Relaxed structures: MgTi3N

In MgTi3N, every Ti atom was replaced by V, Sn or Hf. Each began in the structure of MgTi3N, and the atoms and the lattice relaxed within its symmetry.

MgTi3N (Pm-3m), relaxed in r2SCAN (VASP):
{"group": "Pm-3m", "cell": {"a": 4.183}, "sites": [["Mg", "1a", 0, 0, 0], ["N", "1b", 0.5, 0.5, 0.5], ["Ti", "3c", 0, 0.5, 0.5]]}

MgTi3N (Pm-3m), relaxed in PBEsol (VASP):
{"group": "Pm-3m", "cell": {"a": 4.151}, "sites": [["Mg", "1a", 0, 0, 0], ["N", "1b", 0.5, 0.5, 0.5], ["Ti", "3c", 0, 0.5, 0.5]]}

MgTi3N (Pm-3m), relaxed in WC (GPAW):
{"group": "Pm-3m", "cell": {"a": 4.156}, "sites": [["Mg", "1a", 0, 0, 0], ["N", "1b", 0.5, 0.5, 0.5], ["Ti", "3c", 0, 0.5, 0.5]]}

MgTi3N (Pm-3m), relaxed in MS0 (VASP):
{"group": "Pm-3m", "cell": {"a": 4.183}, "sites": [["Mg", "1a", 0, 0, 0], ["N", "1b", 0.5, 0.5, 0.5], ["Ti", "3c", 0, 0.5, 0.5]]}

MgTi3N (Pm-3m), relaxed in TPSS (VASP):
{"group": "Pm-3m", "cell": {"a": 4.182}, "sites": [["Mg", "1a", 0, 0, 0], ["N", "1b", 0.5, 0.5, 0.5], ["Ti", "3c", 0, 0.5, 0.5]]}

MgTi3N (Pm-3m), relaxed in LDA (SIESTA):
{"group": "Pm-3m", "cell": {"a": 4.122}, "sites": [["Mg", "1a", 0, 0, 0], ["N", "1b", 0.5, 0.5, 0.5], ["Ti", "3c", 0, 0.5, 0.5]]}

MgV3N (Pm-3m), spin-polarized, unstable to distortion according to a learned potential, relaxed in r2SCAN (VASP):
{"group": "Pm-3m", "cell": {"a": 4.001}, "sites": [["Mg", "1a", 0, 0, 0], ["N", "1b", 0.5, 0.5, 0.5], ["V", "3c", 0, 0.5, 0.5]]}

MgV3N (Pm-3m), spin-polarized, unstable to distortion according to a learned potential, relaxed in PBEsol (VASP):
{"group": "Pm-3m", "cell": {"a": 3.961}, "sites": [["Mg", "1a", 0, 0, 0], ["N", "1b", 0.5, 0.5, 0.5], ["V", "3c", 0, 0.5, 0.5]]}

MgV3N (Pm-3m), spin-polarized, unstable to distortion according to a learned potential, relaxed in MS0 (VASP):
{"group": "Pm-3m", "cell": {"a": 4.015}, "sites": [["Mg", "1a", 0, 0, 0], ["N", "1b", 0.5, 0.5, 0.5], ["V", "3c", 0, 0.5, 0.5]]}

MgV3N (Pm-3m), spin-polarized, unstable to distortion according to a learned potential, relaxed in TPSS (VASP) (doubtful):
{"group": "Pm-3m", "cell": {"a": 3.989}, "sites": [["Mg", "1a", 0, 0, 0], ["N", "1b", 0.5, 0.5, 0.5], ["V", "3c", 0, 0.5, 0.5]]}

MgSn3N (Pm-3m), unstable to distortion according to a learned potential, relaxed in PBEsol (VASP):
{"group": "Pm-3m", "cell": {"a": 4.753}, "sites": [["Mg", "1a", 0, 0, 0], ["N", "1b", 0.5, 0.5, 0.5], ["Sn", "3c", 0, 0.5, 0.5]]}

MgSn3N (Pm-3m), unstable to distortion according to a learned potential, relaxed in MS0 (VASP):
{"group": "Pm-3m", "cell": {"a": 4.742}, "sites": [["Mg", "1a", 0, 0, 0], ["N", "1b", 0.5, 0.5, 0.5], ["Sn", "3c", 0, 0.5, 0.5]]}

MgSn3N (Pm-3m), unstable to distortion according to a learned potential, relaxed in TPSS (VASP):
{"group": "Pm-3m", "cell": {"a": 4.789}, "sites": [["Mg", "1a", 0, 0, 0], ["N", "1b", 0.5, 0.5, 0.5], ["Sn", "3c", 0, 0.5, 0.5]]}

MgHf3N (Pm-3m), relaxed in PBEsol (VASP):
{"group": "Pm-3m", "cell": {"a": 4.419}, "sites": [["Hf", "3c", 0, 0.5, 0.5], ["Mg", "1a", 0, 0, 0], ["N", "1b", 0.5, 0.5, 0.5]]}

MgHf3N (Pm-3m), relaxed in WC (GPAW):
{"group": "Pm-3m", "cell": {"a": 4.435}, "sites": [["Hf", "3c", 0, 0.5, 0.5], ["Mg", "1a", 0, 0, 0], ["N", "1b", 0.5, 0.5, 0.5]]}

MgHf3N (Pm-3m), relaxed in MS0 (VASP):
{"group": "Pm-3m", "cell": {"a": 4.428}, "sites": [["Hf", "3c", 0, 0.5, 0.5], ["Mg", "1a", 0, 0, 0], ["N", "1b", 0.5, 0.5, 0.5]]}

MgHf3N (Pm-3m), relaxed in TPSS (VASP):
{"group": "Pm-3m", "cell": {"a": 4.45}, "sites": [["Hf", "3c", 0, 0.5, 0.5], ["Mg", "1a", 0, 0, 0], ["N", "1b", 0.5, 0.5, 0.5]]}

MgV3N (Pm-3m), held on the lattice of MgTi3N, spin-polarized, relaxed in r2SCAN (VASP):
{"group": "Pm-3m", "cell": {"a": 4.183}, "sites": [["Mg", "1a", 0, 0, 0], ["N", "1b", 0.5, 0.5, 0.5], ["V", "3c", 0, 0.5, 0.5]]}

MgV3N (Pm-3m), held on the lattice of MgTi3N, spin-polarized, relaxed in PBEsol (VASP):
{"group": "Pm-3m", "cell": {"a": 4.151}, "sites": [["Mg", "1a", 0, 0, 0], ["N", "1b", 0.5, 0.5, 0.5], ["V", "3c", 0, 0.5, 0.5]]}

MgV3N (Pm-3m), held on the lattice of MgTi3N, spin-polarized, relaxed in MS0 (VASP):
{"group": "Pm-3m", "cell": {"a": 4.183}, "sites": [["Mg", "1a", 0, 0, 0], ["N", "1b", 0.5, 0.5, 0.5], ["V", "3c", 0, 0.5, 0.5]]}

MgV3N (Pm-3m), held on the lattice of MgTi3N, spin-polarized, relaxed in TPSS (VASP):
{"group": "Pm-3m", "cell": {"a": 4.182}, "sites": [["Mg", "1a", 0, 0, 0], ["N", "1b", 0.5, 0.5, 0.5], ["V", "3c", 0, 0.5, 0.5]]}
